Relaxed structures: Sn2Si3Ge5

In Sn2Si3Ge5, one Si atom in 9 (site 2 of 3) was replaced by B, Ga or In. All runs used one cell of 30 atoms, in which the atoms and the lattice relaxed.

Sn2Si3Ge5 (Cm), relaxed in LDA (CP2K):
{"group": "Cm", "cell": {"a": 6.974, "b": 4.032, "c": 16.6, "beta": 98.01}, "sites": [["Ge", "2a", 0.0478, 0, 0.1438], ["Ge", "2a", 0.1521, 0.5, 0.9556], ["Ge", "2a", 0.2456, 0, 0.7379], ["Ge", "2a", 0.3501, 0.5, 0.5502], ["Ge", "2a", 0.4538, 0, 0.3615], ["Si", "2a", 0.0004, 0, 0.0003], ["Si", "2a", 0.1981, 0, 0.5945], ["Si", "2a", 0.3019, 0.5, 0.4056], ["Sn", "2a", 0.0991, 0.5, 0.7974], ["Sn", "2a", 0.4012, 0, 0.2033]]}

B substituting for Si (site 2 of 3) in Sn2Si3Ge5 (Cm), 1 in 9, relaxed in PBE (GPAW):
30
Lattice="-0.0051 7.0687 0.0012 6.1191 -3.5387 0.0012 -2.0428 -1.1794 -16.8487" pbc="T T T"
Si 2.044 -1.185 -16.827
Si -0.004 2.362 -16.827
Ge 4.088 -2.372 -16.064
Ge 2.024 1.169 -16.066
Ge -0.01 4.726 -16.064
Sn 4.134 -2.401 -13.388
Sn 1.972 1.139 -13.392
Sn -0.012 4.781 -13.388
Ge 4.063 -0.013 -12.379
Ge 2.02 3.525 -12.379
Ge -0.012 -0.007 -12.104
B 0.004 0.002 -9.984
Si 4.081 -0.003 -9.974
Si 2.038 3.536 -9.974
Ge 1.844 -1.064 -9.358
Ge 0 2.129 -9.358
Ge 4.273 2.467 -9.359
Si 2.024 -1.166 -6.921
Si 0.002 2.336 -6.921
Si 4.095 2.364 -6.92
Ge 4.07 -2.354 -6.161
Ge -0.003 4.701 -6.161
Ge 2.048 1.183 -6.149
Sn 4.067 -2.355 -3.488
Sn 2.046 1.181 -3.47
Sn -0.006 4.7 -3.488
Ge -0.011 -0.006 -2.417
Ge 4.079 -0.01 -2.388
Ge 2.031 3.537 -2.388
Si 6.111 3.528 0.003

B substituting for Si (site 2 of 3) in Sn2Si3Ge5 (Cm), 1 in 9, relaxed in LDA (CP2K):
30
Lattice="-0.0122 6.9025 -0.0022 5.9717 -3.4618 -0.0022 -1.9773 -1.1416 -16.3598" pbc="T T T"
Si 2.01 -1.15 -16.344
Si 0.009 2.315 -16.344
Ge 4.004 -2.312 -15.602
Ge 1.988 1.148 -15.603
Ge 0 4.623 -15.602
Sn 4.042 -2.339 -13.004
Sn 1.938 1.119 -13.005
Sn -0.005 4.67 -13.004
Ge 3.975 -0.011 -12.041
Ge 1.978 3.448 -12.041
Ge -0.001 -0.001 -11.777
B 0.009 0.005 -9.704
Si 3.987 -0.004 -9.689
Si 1.99 3.455 -9.689
Ge 1.804 -1.037 -9.091
Ge 0.004 2.081 -9.091
Ge 4.172 2.409 -9.096
Si 1.979 -1.138 -6.712
Si 0.004 2.283 -6.712
Si 3.996 2.307 -6.715
Ge 3.975 -2.3 -5.97
Ge 2 1.155 -5.959
Ge -0.004 4.593 -5.97
Sn 3.976 -2.3 -3.374
Sn 2.001 1.156 -3.357
Sn -0.004 4.594 -3.374
Ge -0.01 -0.006 -2.364
Ge 3.977 -0.014 -2.338
Ge 1.977 3.451 -2.338
Si 5.958 3.44 -0.006

Ga substituting for Si (site 2 of 3) in Sn2Si3Ge5 (Cm), 1 in 9, relaxed in PBE (GPAW):
30
Lattice="-0.0042 7.1823 -0.0029 6.2179 -3.5948 -0.0029 -2.0593 -1.1889 -16.893" pbc="T T T"
Si -2.054 -1.186 -16.891
Ge 4.15 -2.383 -16.17
Ge 2.09 1.207 -16.169
Ge 0.011 4.785 -16.17
Sn 4.157 -2.391 -13.488
Sn 2.076 1.199 -13.489
Sn 0.008 4.795 -13.488
Ge 0.006 0.003 -12.467
Ge 4.151 0.004 -12.432
Ge 2.079 3.593 -12.432
Ga 0.007 0.004 -9.987
Si 4.15 0.002 -9.994
Si 2.077 3.593 -9.994
Ge 2.111 -1.213 -9.305
Ge 0.005 2.435 -9.305
Ge 4.118 2.377 -9.306
Si 2.094 -1.204 -6.862
Si 0.004 2.416 -6.862
Si 4.133 2.386 -6.865
Ge 4.159 -2.398 -6.124
Ge 2.068 1.194 -6.129
Ge 0.003 4.8 -6.124
Sn 2.067 1.193 -3.452
Sn 4.153 -2.399 -3.444
Sn -0.001 4.796 -3.444
Ge 0.004 0.002 -2.413
Ge 4.143 0 -2.435
Ge 2.071 3.588 -2.435
Si 4.14 0 -0.014
Si 2.07 3.585 -0.014

Ga substituting for Si (site 2 of 3) in Sn2Si3Ge5 (Cm), 1 in 9, relaxed in LDA (CP2K):
30
Lattice="-0.0038 6.9871 -0.0009 6.0491 -3.4968 -0.0009 -2.0112 -1.1612 -16.4444" pbc="T T T"
Ge 4.029 -2.323 -15.726
Ge 2.024 1.169 -15.725
Ge 0.003 4.651 -15.726
Sn 4.041 -2.332 -13.123
Sn 2.01 1.161 -13.122
Sn 0.001 4.665 -13.123
Ge -0.003 -0.002 -12.133
Ge 4.031 -0.001 -12.115
Ge 2.015 3.492 -12.115
Ga 0.005 0.003 -9.725
Si 4.035 0.001 -9.735
Si 2.018 3.494 -9.735
Ge 2.042 -1.177 -9.062
Ge 4.011 2.316 -9.062
Ge 0.001 2.357 -9.062
Si 2.034 -1.172 -6.679
Si 0.002 2.347 -6.679
Si 4.021 2.321 -6.68
Ge 2.01 1.161 -5.954
Ge 4.043 -2.334 -5.949
Ge 0 4.668 -5.949
Sn 2.009 1.16 -3.355
Sn 4.038 -2.334 -3.347
Sn -0.002 4.665 -3.347
Ge 0.001 0.001 -2.358
Ge 4.028 -0.001 -2.377
Ge 2.013 3.489 -2.377
Si 0.005 0.003 0.001
Si 4.028 0.001 -0.012
Si 2.015 3.488 -0.012

In substituting for Si (site 2 of 3) in Sn2Si3Ge5 (Cm), 1 in 9, relaxed in PBE (GPAW):
30
Lattice="-0.0044 7.2193 -0.0029 6.2498 -3.6135 -0.0029 -2.0699 -1.1951 -16.9431" pbc="T T T"
Si -2.062 -1.19 -16.941
Ge 4.163 -2.39 -16.233
Ge 2.106 1.216 -16.233
Ge 0.012 4.801 -16.233
Sn 4.154 -2.389 -13.546
Sn 2.109 1.217 -13.547
Sn 0.008 4.792 -13.546
Ge 0.004 0.002 -12.645
Ge 4.172 0.005 -12.47
Ge 2.09 3.611 -12.47
In 0.008 0.005 -10.023
Si 4.171 0.003 -10.02
Si 2.088 3.611 -10.02
Ge 2.211 -1.271 -9.297
Ge 4.051 2.339 -9.299
Ge 0.005 2.551 -9.297
Si 2.115 -1.217 -6.859
Si 0.004 2.44 -6.859
Si 4.145 2.393 -6.862
Ge 4.184 -2.413 -6.123
Ge 2.075 1.198 -6.133
Ge 0.003 4.83 -6.123
Sn 2.072 1.197 -3.455
Sn 4.179 -2.414 -3.438
Sn -0.001 4.826 -3.438
Ge 0.007 0.004 -2.414
Ge 4.161 0.001 -2.449
Ge 2.081 3.603 -2.449
Si 4.157 0.002 -0.023
Si 2.081 3.599 -0.023

In substituting for Si (site 2 of 3) in Sn2Si3Ge5 (Cm), 1 in 9, relaxed in LDA (CP2K):
30
Lattice="-0.0036 7.0272 -0.0018 6.084 -3.5167 -0.0018 -2.0195 -1.166 -16.4922" pbc="T T T"
Si -2.011 -1.161 -16.49
Ge 4.048 -2.328 -15.792
Ge 2.046 1.181 -15.791
Ge 0.008 4.67 -15.792
Sn 4.043 -2.329 -13.184
Sn 2.047 1.182 -13.183
Sn 0.005 4.666 -13.184
Ge -0.001 0 -12.314
Ge 4.058 0.002 -12.154
Ge 2.031 3.513 -12.154
In 0.006 0.004 -9.753
Si 4.059 0.002 -9.763
Si 2.032 3.514 -9.763
Ge 3.938 2.273 -9.05
Ge 2.154 -1.241 -9.05
Ge 0.003 2.486 -9.05
Si 2.057 -1.185 -6.672
Si 4.035 2.33 -6.674
Si 0.003 2.374 -6.672
Ge 2.018 1.165 -5.958
Ge 4.072 -2.349 -5.947
Ge 0.002 4.701 -5.947
Sn 2.016 1.164 -3.358
Sn 4.068 -2.35 -3.34
Sn -0.002 4.698 -3.34
Ge 0.005 0.003 -2.356
Ge 4.049 0.001 -2.391
Ge 2.025 3.506 -2.391
Si 4.047 0.003 -0.023
Si 2.026 3.503 -0.023
